PtCu2Al3 (P-3m1)

This crystal was built from RhCu2Al3 (P-3m1) by replacing Rh by Pt.

The geometry is from r2SCAN (VASP, 500 eV cutoff) under symmetry constraints. Single-point runs followed with RPA@r2SCAN (VASP). Values from PBEsol (Quantum ESPRESSO) and the machine-learned potential PET-OMat-S follow a separate relaxation.

Computing times, on virtual CPUs of a shared Intel Xeon server
Method | k-points | One run
r2SCAN (VASP) | 10×10×7 | not given
r2SCAN (GPAW) | 10×10×7 | 3.2 min on 4 CPUs
PBEsol (Quantum ESPRESSO) | 10×10×7 | not given
LAK (VASP) | 10×10×7 | not given
HSE06 (VASP) | 8×8×6 | not given
RPA@r2SCAN (VASP) | n/a | not given
PET-OMat-S | n/a | under 1 s on 1 CPU
One run is the wall time to compute the 6-atom cell from scratch, at fixed geometry with those k-points, plus any analysis of its bands, orbitals and charges, which differs between methods. HSE06 (VASP) takes its exact exchange from every second k-point along each axis. The RPA's time for a cell covers about twenty starts of its program, on the primitive cell and several k-meshes, which count as one run.

The RPA's numerical error is about 5 meV per atom in a crystal with a clear gap and 15 in one without, or at times three times that, so it doesn't resolve smaller differences. The density of states is a broadened average over interpolated bands, and can be 20% or more from the value at the Fermi level itself.

{"space_group": "P-3m1 (No. 164)", "abc_angstrom": [4.237, 4.237, 5.177], "angles": [90, 90, 120], "sites": [["Al", "1b", 0, 0, 0.5], ["Al", "2d", 0.6667, 0.3333, 0.1695], ["Cu", "2d", 0.3333, 0.6667, 0.3428], ["Pt", "1a", 0, 0, 0]]}

At 0 K, PET-OMat-S finds no imaginary vibration in a supercell of 48 atoms.

Formation energy (eV/atom): r2SCAN gives −0.538, PBEsol gives −0.494, RPA@r2SCAN gives −0.496, PET-OMat-S gives −0.484
Volume per atom (Å³): r2SCAN gives 13.41, PBEsol gives 13.35, PET-OMat-S gives 13.76
Bulk modulus (GPa): r2SCAN gives 159, PBEsol gives 156, PET-OMat-S gives 137
Density of states at E_F (states/eV per atom): r2SCAN gives 0.21, PBEsol gives 0.23
Shear modulus (GPa): r2SCAN gives 48, PET-OMat-S gives 29
Debye temperature from elasticity (K): r2SCAN gives 340, PET-OMat-S gives 266

It has no band gap in r2SCAN. It has none in HSE06 either.